Relaxed structures: ScAuAg

In ScAuAg, a fraction x of the Ag atoms was replaced by Cu. Every composition used one cell of 12 atoms with 4 of these sites, and the atoms and the lattice relaxed.

ScAuAg (P4/mmm), relaxed in N12 (VASP):
{"group": "P4/mmm", "cell": {"a": 3.517, "c": 8.787}, "sites": [["Ag", "2g", 0, 0, 0.3344], ["Au", "2h", 0.5, 0.5, 0.1654], ["Sc", "1a", 0, 0, 0], ["Sc", "1d", 0.5, 0.5, 0.5]]}

ScAuAg (P4/mmm), relaxed in optB86b-vdW (VASP):
{"group": "P4/mmm", "cell": {"a": 3.53, "c": 8.787}, "sites": [["Ag", "2g", 0, 0, 0.3355], ["Au", "2h", 0.5, 0.5, 0.1652], ["Sc", "1a", 0, 0, 0], ["Sc", "1d", 0.5, 0.5, 0.5]]}

ScAuAg (P4/mmm), relaxed in r2SCAN+SOC (our DFT code):
{"group": "P4/mmm", "cell": {"a": 3.536, "c": 8.781}, "sites": [["Ag", "2g", 0, 0, 0.3346], ["Au", "2h", 0.5, 0.5, 0.1649], ["Sc", "1a", 0, 0, 0], ["Sc", "1d", 0.5, 0.5, 0.5]]}

ScAuAg (P4/mmm), relaxed in HISS (our DFT code):
{"group": "P4/mmm", "cell": {"a": 3.533, "c": 8.878}, "sites": [["Ag", "2g", 0, 0, 0.3341], ["Au", "2h", 0.5, 0.5, 0.1642], ["Sc", "1a", 0, 0, 0], ["Sc", "1d", 0.5, 0.5, 0.5]]}

ScAuAg (P4/mmm), relaxed in HSE06 (our DFT code):
{"group": "P4/mmm", "cell": {"a": 3.541, "c": 8.858}, "sites": [["Ag", "2g", 0, 0, 0.3344], ["Au", "2h", 0.5, 0.5, 0.1644], ["Sc", "1a", 0, 0, 0], ["Sc", "1d", 0.5, 0.5, 0.5]]}

ScAuAg (P4/mmm), relaxed in LDA (SIESTA):
{"group": "P4/mmm", "cell": {"a": 3.451, "c": 8.695}, "sites": [["Ag", "2g", 0, 0, 0.3354], ["Au", "2h", 0.5, 0.5, 0.1652], ["Sc", "1a", 0, 0, 0], ["Sc", "1d", 0.5, 0.5, 0.5]]}

Sc4Au4CuAg3 (I4mm), relaxed in PBEsol (our DFT code):
{"group": "I4mm", "cell": {"a": 4.923, "c": 17.325}, "sites": [["Ag", "2a", 0, 0, 0.3295], ["Ag", "2a", 0, 0, 0.6673], ["Ag", "2a", 0, 0, 0.8328], ["Au", "4b", 0, 0.5, 0.0851], ["Au", "4b", 0, 0.5, 0.4175], ["Cu", "2a", 0, 0, 0.1674], ["Sc", "2a", 0, 0, 0.0027], ["Sc", "2a", 0, 0, 0.4997], ["Sc", "4b", 0, 0.5, 0.2478]]}

Sc4Au4CuAg3 (I4mm), relaxed in r2SCAN+SOC (our DFT code):
{"group": "I4mm", "cell": {"a": 4.963, "c": 17.429}, "sites": [["Ag", "2a", 0, 0, 0.3295], ["Ag", "2a", 0, 0, 0.6672], ["Ag", "2a", 0, 0, 0.8329], ["Au", "4b", 0, 0.5, 0.085], ["Au", "4b", 0, 0.5, 0.4178], ["Cu", "2a", 0, 0, 0.1671], ["Sc", "2a", 0, 0, 0.0028], ["Sc", "2a", 0, 0, 0.4996], ["Sc", "4b", 0, 0.5, 0.2477]]}

Sc4Au4CuAg3 (I4mm), relaxed in HISS (our DFT code):
{"group": "I4mm", "cell": {"a": 4.961, "c": 17.62}, "sites": [["Ag", "2a", 0, 0, 0.3302], ["Ag", "2a", 0, 0, 0.6669], ["Ag", "2a", 0, 0, 0.8329], ["Au", "4b", 0, 0.5, 0.0845], ["Au", "4b", 0, 0.5, 0.4181], ["Cu", "2a", 0, 0, 0.1669], ["Sc", "2a", 0, 0, 0.0024], ["Sc", "2a", 0, 0, 0.4998], ["Sc", "4b", 0, 0.5, 0.2478]]}

Sc2Au2CuAg (I4/mmm), relaxed in PBEsol (our DFT code):
{"group": "I4/mmm", "cell": {"a": 4.888, "c": 17.18}, "sites": [["Ag", "4e", 0, 0, 0.3295], ["Au", "8g", 0, 0.5, 0.0852], ["Cu", "4e", 0, 0, 0.167], ["Sc", "2a", 0, 0, 0], ["Sc", "2b", 0, 0, 0.5], ["Sc", "4d", 0, 0.5, 0.25]]}

Sc2Au2CuAg (I4/mmm), relaxed in N12 (VASP):
{"group": "I4/mmm", "cell": {"a": 4.904, "c": 17.285}, "sites": [["Ag", "4e", 0, 0, 0.3297], ["Au", "8g", 0, 0.5, 0.0852], ["Cu", "4e", 0, 0, 0.1669], ["Sc", "2a", 0, 0, 0], ["Sc", "2b", 0, 0, 0.5], ["Sc", "4d", 0, 0.5, 0.25]]}

Sc2Au2CuAg (I4/mmm), relaxed in optB86b-vdW (VASP):
{"group": "I4/mmm", "cell": {"a": 4.922, "c": 17.295}, "sites": [["Ag", "4e", 0, 0, 0.3292], ["Au", "8g", 0, 0.5, 0.085], ["Cu", "4e", 0, 0, 0.1675], ["Sc", "2a", 0, 0, 0], ["Sc", "2b", 0, 0, 0.5], ["Sc", "4d", 0, 0.5, 0.25]]}

Sc2Au2CuAg (I4/mmm), relaxed in r2SCAN+SOC (our DFT code):
{"group": "I4/mmm", "cell": {"a": 4.925, "c": 17.274}, "sites": [["Ag", "4e", 0, 0, 0.3295], ["Au", "8g", 0, 0.5, 0.085], ["Cu", "4e", 0, 0, 0.1667], ["Sc", "2a", 0, 0, 0], ["Sc", "2b", 0, 0, 0.5], ["Sc", "4d", 0, 0.5, 0.25]]}

Sc2Au2CuAg (I4/mmm), relaxed in HISS (our DFT code):
{"group": "I4/mmm", "cell": {"a": 4.926, "c": 17.467}, "sites": [["Ag", "4e", 0, 0, 0.3302], ["Au", "8g", 0, 0.5, 0.0845], ["Cu", "4e", 0, 0, 0.1668], ["Sc", "2a", 0, 0, 0], ["Sc", "2b", 0, 0, 0.5], ["Sc", "4d", 0, 0.5, 0.25]]}

Sc2Au2CuAg (I4/mmm), relaxed in HSE06 (our DFT code):
{"group": "I4/mmm", "cell": {"a": 4.938, "c": 17.434}, "sites": [["Ag", "4e", 0, 0, 0.33], ["Au", "8g", 0, 0.5, 0.0847], ["Cu", "4e", 0, 0, 0.1669], ["Sc", "2a", 0, 0, 0], ["Sc", "2b", 0, 0, 0.5], ["Sc", "4d", 0, 0.5, 0.25]]}

Sc2Au2CuAg (I4/mmm), relaxed in LDA (SIESTA):
{"group": "I4/mmm", "cell": {"a": 4.808, "c": 17.088}, "sites": [["Ag", "4e", 0, 0, 0.3288], ["Au", "8g", 0, 0.5, 0.0853], ["Cu", "4e", 0, 0, 0.167], ["Sc", "2a", 0, 0, 0], ["Sc", "2b", 0, 0, 0.5], ["Sc", "4d", 0, 0.5, 0.25]]}

Sc4Au4Cu3Ag (I4mm), relaxed in PBEsol (our DFT code):
{"group": "I4mm", "cell": {"a": 4.839, "c": 17.089}, "sites": [["Ag", "2a", 0, 0, 0.1705], ["Au", "4b", 0, 0.5, 0.0851], ["Au", "4b", 0, 0.5, 0.4121], ["Cu", "2a", 0, 0, 0.3332], ["Cu", "2a", 0, 0, 0.6708], ["Cu", "2a", 0, 0, 0.8294], ["Sc", "2a", 0, 0, 0.5001], ["Sc", "2a", 0, 0, 0.9974], ["Sc", "4b", 0, 0.5, 0.252]]}

Sc4Au4Cu3Ag (I4mm), relaxed in r2SCAN+SOC (our DFT code):
{"group": "I4mm", "cell": {"a": 4.875, "c": 17.179}, "sites": [["Ag", "2a", 0, 0, 0.1705], ["Au", "4b", 0, 0.5, 0.0849], ["Au", "4b", 0, 0.5, 0.4122], ["Cu", "2a", 0, 0, 0.3335], ["Cu", "2a", 0, 0, 0.6706], ["Cu", "2a", 0, 0, 0.8295], ["Sc", "2a", 0, 0, 0.5002], ["Sc", "2a", 0, 0, 0.9973], ["Sc", "4b", 0, 0.5, 0.2521]]}

Sc4Au4Cu3Ag (I4mm), relaxed in HISS (our DFT code):
{"group": "I4mm", "cell": {"a": 4.88, "c": 17.359}, "sites": [["Ag", "2a", 0, 0, 0.17], ["Au", "4b", 0, 0.5, 0.0844], ["Au", "4b", 0, 0.5, 0.4128], ["Cu", "2a", 0, 0, 0.3335], ["Cu", "2a", 0, 0, 0.67], ["Cu", "2a", 0, 0, 0.8305], ["Sc", "2a", 0, 0, 0.5], ["Sc", "2a", 0, 0, 0.9977], ["Sc", "4b", 0, 0.5, 0.252]]}

ScAuCu (P4/mmm), relaxed in r2SCAN (our DFT code):
{"group": "P4/mmm", "cell": {"a": 3.413, "c": 8.557}, "sites": [["Au", "2h", 0.5, 0.5, 0.1761], ["Cu", "2g", 0, 0, 0.3413], ["Sc", "1a", 0, 0, 0], ["Sc", "1d", 0.5, 0.5, 0.5]]}

ScAuCu (P4/mmm), relaxed in PBEsol (our DFT code):
{"group": "P4/mmm", "cell": {"a": 3.386, "c": 8.493}, "sites": [["Au", "2h", 0.5, 0.5, 0.1761], ["Cu", "2g", 0, 0, 0.3409], ["Sc", "1a", 0, 0, 0], ["Sc", "1d", 0.5, 0.5, 0.5]]}

ScAuCu (P4/mmm), relaxed in r2SCAN+SOC (our DFT code):
{"group": "P4/mmm", "cell": {"a": 3.41, "c": 8.535}, "sites": [["Au", "2h", 0.5, 0.5, 0.1759], ["Cu", "2g", 0, 0, 0.3406], ["Sc", "1a", 0, 0, 0], ["Sc", "1d", 0.5, 0.5, 0.5]]}

ScAuCu (P4/mmm), relaxed in HISS (our DFT code):
{"group": "P4/mmm", "cell": {"a": 3.416, "c": 8.62}, "sites": [["Au", "2h", 0.5, 0.5, 0.1748], ["Cu", "2g", 0, 0, 0.3393], ["Sc", "1a", 0, 0, 0], ["Sc", "1d", 0.5, 0.5, 0.5]]}
